Computed properties of Hf3GaN2 (Immm)

This crystal was modelled from Hf3BN2 (Immm) by replacing B by Ga.

How was it computed?
Structure relaxed by r2SCAN in the program VASP. Relaxed separately: the machine-learned potential PET-OMAD-S and SOGGA (VASP).

Computing times, on virtual CPUs of a shared Intel Xeon server
Method | k-points | One run
r2SCAN (VASP) | 12×12×12 | 3.2 min on 6 CPUs
SOGGA (VASP) | 12×12×12 | 3.2 min on 2 CPUs
revTPSS (VASP) | 12×12×12 | 11 min on 2 CPUs
HSE06 (VASP) | 10×10×10 | 1.9 h on 16 CPUs
PET-OMAD-S | n/a | under 1 s on 1 CPU
One run is the wall time to compute the 6-atom cell from scratch, at fixed geometry with those k-points, plus any analysis of its bands, orbitals and charges, which differs between methods. HSE06 (VASP) takes its exact exchange from every second k-point along each axis.

A machine-learned potential finds that this structure, once disturbed, distorts and gains at least 160 meV per atom. SOGGA is a GGA for solids, which keeps the gradient expansion to second order. The density of states is a broadened average over interpolated bands, and can be 20% or more from the value at the Fermi level itself.

What does the calculation predict?
Property | r2SCAN | PET-OMAD-S | SOGGA
Formation energy (eV/atom) | −1.169 | −1.130 | −1.156
Volume per atom (Å³) | 14.19 | 14.07 | 13.86
Density of states at E_F (states/eV per atom) | 0.26 | n/a | 0.28

It has no band gap in r2SCAN, and the states at the Fermi level are mainly Hf d. It has none in HSE06 either.

What is known of its stability?
At 0 K, PET-OMAD-S finds it unstable against strain.

Where are the atoms?
The crystal is orthorhombic (Immm). Its primitive cell in extended XYZ format, in Å:
6
Lattice="-3.2206 0 0 0 5.0653 0 1.6103 -2.5326 -5.2208" pbc="T T T"
Ga 0 2.533 0
N 0 2.533 -3.545
N -1.61 0 -1.676
Hf 0 0 0
Hf -1.61 2.533 -2.084
Hf 0 0 -3.137